Relaxed structures: Cs2HgClBr3

One point defect at a time was put into Cs2HgClBr3: Cs vacancy; Hg interstitial. The perfect cell has 35 atoms. Its lattice was held, and the atoms relaxed.

Cs2HgClBr3 (Immm), relaxed in LDA (CP2K):
{"group": "Immm", "cell": {"a": 5.312, "b": 5.437, "c": 17.161}, "sites": [["Br", "2d", 0, 0.5, 0], ["Br", "4i", 0, 0, 0.1594], ["Cl", "2b", 0, 0.5, 0.5], ["Cs", "4i", 0, 0, 0.3633], ["Hg", "2a", 0, 0, 0]]}

A neutral Cs vacancy in Cs2HgClBr3 (Immm), 35-atom cell, relaxed in r2SCAN (our DFT code):
34
Lattice="8.2827 2.8068 -8.7771 8.2827 2.8068 8.7771 11.0436 -5.6136 0" pbc="T T T"
Cs 16.565 0 -6.532
Cs 11.098 -0.02 -6.395
Br 19.319 -2.75 -6.09
Br 21.997 -0.183 -2.72
Br 16.565 0 -2.67
Br 5.39 0.146 -2.697
Br 11.134 0.183 -2.72
Cs 13.757 -2.78 -2.393
Cs 8.294 2.757 -2.357
Cs 13.794 2.857 -2.357
Br 10.979 -2.798 -0.133
Br 16.533 -2.808 0.03
Hg 5.54 -0.024 -0.027
Hg 10.998 -0.008 -0.036
Cl 13.768 -0.003 0.012
Hg 16.565 0 0.006
Cl 19.363 0.003 0.012
Hg 22.133 0.008 -0.036
Br 16.598 2.808 0.03
Cl 24.856 -0.163 0.082
Cl 2.761 0 0.064
Cl 8.275 0.163 0.082
Br 11.044 2.807 0.128
Cs 13.75 -2.787 2.382
Cs 19.281 -2.731 2.446
Cs 13.85 2.731 2.446
Br 16.565 0 2.646
Br 5.529 -0.057 2.687
Br 11.026 -0.075 2.702
Br 22.105 0.075 2.702
Br 8.415 2.66 6.08
Cs 11.091 -0.027 6.384
Br 13.869 -0.008 8.644
Hg 19.308 -2.782 8.75

A neutral Cs vacancy in Cs2HgClBr3 (Immm), 35-atom cell, relaxed in PBEsol (our DFT code):
34
Lattice="8.1721 2.7717 -8.6425 8.1721 2.7717 8.6425 10.8961 -5.5435 0" pbc="T T T"
Cs 16.344 0 -6.456
Cs 10.968 -0.017 -6.306
Br 19.057 -2.7 -5.977
Br 21.692 -0.207 -2.699
Br 5.304 0.165 -2.679
Br 10.996 0.207 -2.699
Br 16.344 0 -2.643
Cs 13.588 -2.743 -2.357
Cs 8.189 2.723 -2.311
Cs 13.603 2.821 -2.311
Br 10.837 -2.765 -0.152
Br 16.311 -2.776 0.038
Hg 5.464 -0.023 -0.028
Hg 10.853 -0.006 -0.036
Cl 13.587 -0.007 0.013
Hg 16.344 0 0.01
Cl 19.102 0.007 0.013
Hg 21.835 0.006 -0.036
Br 16.378 2.776 0.038
Cl 24.524 -0.175 0.089
Cl 2.724 0 0.067
Cl 8.164 0.175 0.089
Br 10.896 2.772 0.153
Cs 13.548 -2.754 2.337
Cs 19.011 -2.683 2.409
Cs 13.677 2.683 2.409
Br 16.344 0 2.631
Br 5.459 -0.072 2.666
Br 10.884 -0.095 2.677
Br 21.804 0.095 2.677
Br 8.316 2.607 5.964
Cs 10.929 -0.028 6.285
Br 13.679 -0.007 8.491
Hg 19.052 -2.749 8.615

A neutral Cs vacancy in Cs2HgClBr3 (Immm), 35-atom cell, relaxed in LDA (CP2K):
34
Lattice="7.968 2.7183 -8.5804 7.968 2.7183 8.5804 10.624 -5.4365 0" pbc="T T T"
Cs 15.936 0 -6.324
Cs 10.688 -0.016 -6.234
Br 18.588 -2.669 -5.888
Br 21.124 -0.213 -2.731
Br 15.936 0 -2.677
Br 5.135 0.173 -2.7
Br 10.748 0.213 -2.731
Cs 13.223 -2.674 -2.37
Cs 7.962 2.655 -2.332
Cs 13.286 2.781 -2.332
Br 10.535 -2.711 -0.143
Hg 10.582 -0.007 -0.051
Hg 21.29 0.007 -0.051
Br 15.898 -2.719 0.033
Hg 5.325 -0.022 -0.031
Cl 13.251 -0.006 0.01
Hg 15.936 0 0.009
Cl 18.621 0.006 0.01
Br 15.974 2.719 0.033
Cl 23.917 -0.165 0.102
Cl 2.656 0 0.074
Cl 7.956 0.165 0.102
Br 10.624 2.718 0.129
Cs 13.216 -2.702 2.346
Cs 18.548 -2.635 2.417
Cs 13.324 2.635 2.417
Br 10.61 -0.067 2.694
Br 5.316 -0.049 2.692
Br 15.936 0 2.654
Br 21.262 0.067 2.694
Br 8.145 2.545 5.881
Cs 10.681 -0.045 6.211
Br 13.369 -0.007 8.437
Hg 18.579 -2.696 8.55

A neutral Hg interstitial in Cs2HgClBr3 (Immm), 35-atom cell, relaxed in r2SCAN (our DFT code):
36
Lattice="8.2827 2.8068 -8.7771 8.2827 2.8068 8.7771 11.0436 -5.6136 0" pbc="T T T"
Cs 11.044 0 -6.428
Cs 16.558 -0.047 -6.431
Br 19.213 -2.8 -6.091
Br 11.044 0 -2.775
Br 16.584 -0.102 -2.699
Br 21.746 -0.046 -2.742
Br 5.503 0.102 -2.699
Cs 13.822 2.519 -2.389
Cs 13.88 -2.807 -2.334
Cs 19.251 -2.806 -2.334
Cl 24.848 0 -0.277
Br 10.987 -2.791 -0.066
Br 11.1 2.791 -0.066
Br 16.555 2.822 -0.081
Cl 13.796 -0.058 0.023
Hg 5.508 0.003 0.044
Hg 11.044 0 -0.009
Hg 16.58 -0.003 0.044
Hg 22.096 0.001 -0.048
Cl 8.292 0.058 0.023
Cl 2.785 0.019 0.117
Cl 19.302 -0.019 0.117
Br 16.565 -2.807 0.256
Cs 13.812 2.854 2.346
Cs 13.589 -2.805 2.373
Cs 8.499 2.805 2.373
Br 11.044 0 2.748
Br 22.201 -0.007 2.686
Br 5.59 -0.265 2.753
Br 16.497 0.265 2.753
Hg 16.565 -2.807 4.471
Br 8.624 2.853 6.035
Cs 11.044 0 6.396
Cs 16.548 0.288 6.388
Hg 19.317 -2.808 8.729
Br 13.814 -0.016 8.696

A neutral Hg interstitial in Cs2HgClBr3 (Immm), 35-atom cell, relaxed in PBEsol (our DFT code):
36
Lattice="8.1721 2.7717 -8.6425 8.1721 2.7717 8.6425 10.8961 -5.5435 0" pbc="T T T"
Cs 10.896 0 -6.331
Cs 16.329 -0.048 -6.339
Br 18.945 -2.761 -5.978
Br 16.359 -0.109 -2.675
Br 10.896 0 -2.748
Br 21.461 -0.036 -2.724
Br 5.433 0.109 -2.675
Cs 13.698 -2.788 -2.289
Cs 18.991 -2.756 -2.289
Cs 13.643 2.475 -2.35
Cl 24.516 0 -0.283
Br 10.833 -2.76 -0.073
Br 10.959 2.76 -0.073
Br 16.339 2.782 -0.077
Cl 13.614 -0.066 0.024
Hg 5.435 0.006 0.045
Hg 10.896 0 -0.011
Hg 16.357 -0.006 0.045
Hg 21.805 0.001 -0.047
Cl 8.179 0.066 0.024
Cl 2.74 0.018 0.118
Cl 19.052 -0.018 0.118
Br 16.344 -2.772 0.266
Cs 13.395 -2.771 2.331
Cs 8.397 2.771 2.331
Cs 13.635 2.82 2.304
Br 5.514 -0.256 2.734
Br 10.896 0 2.719
Br 21.916 -0.011 2.664
Br 16.278 0.256 2.734
Hg 16.344 -2.772 4.396
Br 8.503 2.808 5.919
Cs 10.896 0 6.299
Cs 16.321 0.297 6.293
Hg 19.055 -2.773 8.595
Br 13.625 -0.01 8.566

A neutral Hg interstitial in Cs2HgClBr3 (Immm), 35-atom cell, relaxed in LDA (CP2K):
36
Lattice="7.968 2.7183 -8.5804 7.968 2.7183 8.5804 10.624 -5.4365 0" pbc="T T T"
Cs 10.624 0 -6.252
Cs 15.933 -0.034 -6.26
Br 18.474 -2.719 -5.882
Br 10.624 0 -2.754
Br 15.966 -0.089 -2.708
Br 20.919 -0.029 -2.738
Br 5.282 0.089 -2.708
Cs 13.314 2.443 -2.35
Cs 13.351 -2.717 -2.308
Cs 18.522 -2.719 -2.308
Cl 23.904 0 -0.312
Br 10.561 -2.714 -0.076
Br 10.687 2.714 -0.076
Br 15.931 2.725 -0.053
Cl 13.279 -0.065 0.03
Hg 5.298 0.006 0.029
Hg 10.624 0 -0.002
Hg 15.951 -0.006 0.029
Hg 21.262 0.002 -0.038
Cl 7.969 0.065 0.03
Cl 2.662 0.012 0.11
Cl 18.586 -0.012 0.11
Br 15.936 -2.718 0.24
Cs 13.072 -2.731 2.332
Cs 8.176 2.731 2.332
Cs 13.283 2.752 2.321
Br 5.363 -0.231 2.742
Br 10.624 0 2.736
Br 21.367 0.001 2.698
Br 15.885 0.231 2.742
Hg 15.936 -2.718 4.376
Br 8.297 2.748 5.842
Cs 10.624 0 6.238
Cs 15.902 0.276 6.23
Hg 18.578 -2.72 8.542
Br 13.285 -0.007 8.527
